Relaxed structures: BaSrIn

In BaSrIn, every In atom was replaced by Mg, Zn or Ga. Each began in the structure of BaSrIn, and the atoms and the lattice relaxed within its symmetry.

BaSrIn (F-43m), relaxed in AM05 (VASP):
{"group": "F-43m", "cell": {"a": 8.193}, "sites": [["Ba", "4a", 0, 0, 0], ["In", "4c", 0.25, 0.25, 0.25], ["Sr", "4b", 0, 0, 0.5]]}

BaSrIn (F-43m), relaxed in rSCAN (GPAW):
{"group": "F-43m", "cell": {"a": 8.302}, "sites": [["Ba", "4a", 0, 0, 0], ["In", "4c", 0.25, 0.25, 0.25], ["Sr", "4b", 0, 0, 0.5]]}

BaSrIn (F-43m), relaxed in MS-B86bl (VASP):
{"group": "F-43m", "cell": {"a": 8.361}, "sites": [["Ba", "4a", 0, 0, 0], ["In", "4c", 0.25, 0.25, 0.25], ["Sr", "4b", 0, 0, 0.5]]}

BaSrIn (F-43m), relaxed in HSE06 (our DFT code):
{"group": "F-43m", "cell": {"a": 8.33}, "sites": [["Ba", "4a", 0, 0, 0], ["In", "4c", 0.25, 0.25, 0.25], ["Sr", "4b", 0, 0, 0.5]]}

BaSrIn (F-43m), relaxed in HISS (our DFT code):
{"group": "F-43m", "cell": {"a": 8.342}, "sites": [["Ba", "4a", 0, 0, 0], ["In", "4c", 0.25, 0.25, 0.25], ["Sr", "4b", 0, 0, 0.5]]}

BaSrIn (F-43m), relaxed in rev-vdW-DF2 (CP2K):
{"group": "F-43m", "cell": {"a": 8.241}, "sites": [["Ba", "4a", 0, 0, 0], ["In", "4c", 0.25, 0.25, 0.25], ["Sr", "4b", 0, 0, 0.5]]}

BaSrMg (F-43m), relaxed in PBEsol (our DFT code):
{"group": "F-43m", "cell": {"a": 8.412}, "sites": [["Ba", "4a", 0, 0, 0], ["Mg", "4c", 0.25, 0.25, 0.25], ["Sr", "4b", 0, 0, 0.5]]}

BaSrMg (F-43m), relaxed in AM05 (VASP):
{"group": "F-43m", "cell": {"a": 8.464}, "sites": [["Ba", "4a", 0, 0, 0], ["Mg", "4c", 0.25, 0.25, 0.25], ["Sr", "4b", 0, 0, 0.5]]}

BaSrMg (F-43m), relaxed in rSCAN (GPAW):
{"group": "F-43m", "cell": {"a": 8.629}, "sites": [["Ba", "4a", 0, 0, 0], ["Mg", "4c", 0.25, 0.25, 0.25], ["Sr", "4b", 0, 0, 0.5]]}

BaSrMg (F-43m), relaxed in MS-B86bl (VASP):
{"group": "F-43m", "cell": {"a": 8.699}, "sites": [["Ba", "4a", 0, 0, 0], ["Mg", "4c", 0.25, 0.25, 0.25], ["Sr", "4b", 0, 0, 0.5]]}

BaSrMg (F-43m), relaxed in HSE06 (our DFT code):
{"group": "F-43m", "cell": {"a": 8.657}, "sites": [["Ba", "4a", 0, 0, 0], ["Mg", "4c", 0.25, 0.25, 0.25], ["Sr", "4b", 0, 0, 0.5]]}

BaSrMg (F-43m), relaxed in HISS (our DFT code):
{"group": "F-43m", "cell": {"a": 8.697}, "sites": [["Ba", "4a", 0, 0, 0], ["Mg", "4c", 0.25, 0.25, 0.25], ["Sr", "4b", 0, 0, 0.5]]}

BaSrMg (F-43m), relaxed in rev-vdW-DF2 (CP2K):
{"group": "F-43m", "cell": {"a": 8.491}, "sites": [["Ba", "4a", 0, 0, 0], ["Mg", "4c", 0.25, 0.25, 0.25], ["Sr", "4b", 0, 0, 0.5]]}

BaSrZn (F-43m), relaxed in PBEsol (our DFT code):
{"group": "F-43m", "cell": {"a": 7.853}, "sites": [["Ba", "4a", 0, 0, 0], ["Sr", "4b", 0, 0, 0.5], ["Zn", "4c", 0.25, 0.25, 0.25]]}

BaSrZn (F-43m), relaxed in AM05 (VASP):
{"group": "F-43m", "cell": {"a": 7.917}, "sites": [["Ba", "4a", 0, 0, 0], ["Sr", "4b", 0, 0, 0.5], ["Zn", "4c", 0.25, 0.25, 0.25]]}

BaSrZn (F-43m), relaxed in rSCAN (GPAW):
{"group": "F-43m", "cell": {"a": 8.031}, "sites": [["Ba", "4a", 0, 0, 0], ["Sr", "4b", 0, 0, 0.5], ["Zn", "4c", 0.25, 0.25, 0.25]]}

BaSrZn (F-43m), relaxed in MS-B86bl (VASP):
{"group": "F-43m", "cell": {"a": 8.115}, "sites": [["Ba", "4a", 0, 0, 0], ["Sr", "4b", 0, 0, 0.5], ["Zn", "4c", 0.25, 0.25, 0.25]]}

BaSrZn (F-43m), relaxed in HSE06 (our DFT code):
{"group": "F-43m", "cell": {"a": 8.132}, "sites": [["Ba", "4a", 0, 0, 0], ["Sr", "4b", 0, 0, 0.5], ["Zn", "4c", 0.25, 0.25, 0.25]]}

BaSrZn (F-43m), relaxed in HISS (our DFT code):
{"group": "F-43m", "cell": {"a": 8.155}, "sites": [["Ba", "4a", 0, 0, 0], ["Sr", "4b", 0, 0, 0.5], ["Zn", "4c", 0.25, 0.25, 0.25]]}

BaSrZn (F-43m), relaxed in rev-vdW-DF2 (CP2K):
{"group": "F-43m", "cell": {"a": 7.959}, "sites": [["Ba", "4a", 0, 0, 0], ["Sr", "4b", 0, 0, 0.5], ["Zn", "4c", 0.25, 0.25, 0.25]]}

BaSrGa (F-43m), relaxed in PBEsol (our DFT code):
{"group": "F-43m", "cell": {"a": 7.838}, "sites": [["Ba", "4a", 0, 0, 0], ["Ga", "4c", 0.25, 0.25, 0.25], ["Sr", "4b", 0, 0, 0.5]]}

BaSrGa (F-43m), relaxed in AM05 (VASP):
{"group": "F-43m", "cell": {"a": 7.884}, "sites": [["Ba", "4a", 0, 0, 0], ["Ga", "4c", 0.25, 0.25, 0.25], ["Sr", "4b", 0, 0, 0.5]]}

BaSrGa (F-43m), relaxed in rSCAN (GPAW):
{"group": "F-43m", "cell": {"a": 7.996}, "sites": [["Ba", "4a", 0, 0, 0], ["Ga", "4c", 0.25, 0.25, 0.25], ["Sr", "4b", 0, 0, 0.5]]}

BaSrGa (F-43m), relaxed in MS-B86bl (VASP):
{"group": "F-43m", "cell": {"a": 8.036}, "sites": [["Ba", "4a", 0, 0, 0], ["Ga", "4c", 0.25, 0.25, 0.25], ["Sr", "4b", 0, 0, 0.5]]}

BaSrGa (F-43m), relaxed in HSE06 (our DFT code):
{"group": "F-43m", "cell": {"a": 8.028}, "sites": [["Ba", "4a", 0, 0, 0], ["Ga", "4c", 0.25, 0.25, 0.25], ["Sr", "4b", 0, 0, 0.5]]}

BaSrGa (F-43m), relaxed in HISS (our DFT code):
{"group": "F-43m", "cell": {"a": 8.035}, "sites": [["Ba", "4a", 0, 0, 0], ["Ga", "4c", 0.25, 0.25, 0.25], ["Sr", "4b", 0, 0, 0.5]]}

BaSrGa (F-43m), relaxed in rev-vdW-DF2 (CP2K):
{"group": "F-43m", "cell": {"a": 7.937}, "sites": [["Ba", "4a", 0, 0, 0], ["Ga", "4c", 0.25, 0.25, 0.25], ["Sr", "4b", 0, 0, 0.5]]}

BaSrMg (F-43m), held on the lattice of BaSrIn, relaxed in r2SCAN (our DFT code):
{"group": "F-43m", "cell": {"a": 8.286}, "sites": [["Ba", "4a", 0, 0, 0], ["Mg", "4c", 0.25, 0.25, 0.25], ["Sr", "4b", 0, 0, 0.5]]}

BaSrMg (F-43m), held on the lattice of BaSrIn, relaxed in PBEsol (our DFT code):
{"group": "F-43m", "cell": {"a": 8.144}, "sites": [["Ba", "4a", 0, 0, 0], ["Mg", "4c", 0.25, 0.25, 0.25], ["Sr", "4b", 0, 0, 0.5]]}

BaSrMg (F-43m), held on the lattice of BaSrIn, relaxed in AM05 (VASP):
{"group": "F-43m", "cell": {"a": 8.193}, "sites": [["Ba", "4a", 0, 0, 0], ["Mg", "4c", 0.25, 0.25, 0.25], ["Sr", "4b", 0, 0, 0.5]]}

BaSrMg (F-43m), held on the lattice of BaSrIn, relaxed in rSCAN (GPAW):
{"group": "F-43m", "cell": {"a": 8.302}, "sites": [["Ba", "4a", 0, 0, 0], ["Mg", "4c", 0.25, 0.25, 0.25], ["Sr", "4b", 0, 0, 0.5]]}

BaSrMg (F-43m), held on the lattice of BaSrIn, relaxed in MS-B86bl (VASP):
{"group": "F-43m", "cell": {"a": 8.361}, "sites": [["Ba", "4a", 0, 0, 0], ["Mg", "4c", 0.25, 0.25, 0.25], ["Sr", "4b", 0, 0, 0.5]]}

BaSrMg (F-43m), held on the lattice of BaSrIn, relaxed in HSE06 (our DFT code):
{"group": "F-43m", "cell": {"a": 8.33}, "sites": [["Ba", "4a", 0, 0, 0], ["Mg", "4c", 0.25, 0.25, 0.25], ["Sr", "4b", 0, 0, 0.5]]}

BaSrMg (F-43m), held on the lattice of BaSrIn, relaxed in HISS (our DFT code):
{"group": "F-43m", "cell": {"a": 8.342}, "sites": [["Ba", "4a", 0, 0, 0], ["Mg", "4c", 0.25, 0.25, 0.25], ["Sr", "4b", 0, 0, 0.5]]}

BaSrMg (F-43m), held on the lattice of BaSrIn, relaxed in rev-vdW-DF2 (CP2K):
{"group": "F-43m", "cell": {"a": 8.24}, "sites": [["Ba", "4a", 0, 0, 0], ["Mg", "4c", 0.25, 0.25, 0.25], ["Sr", "4b", 0, 0, 0.5]]}
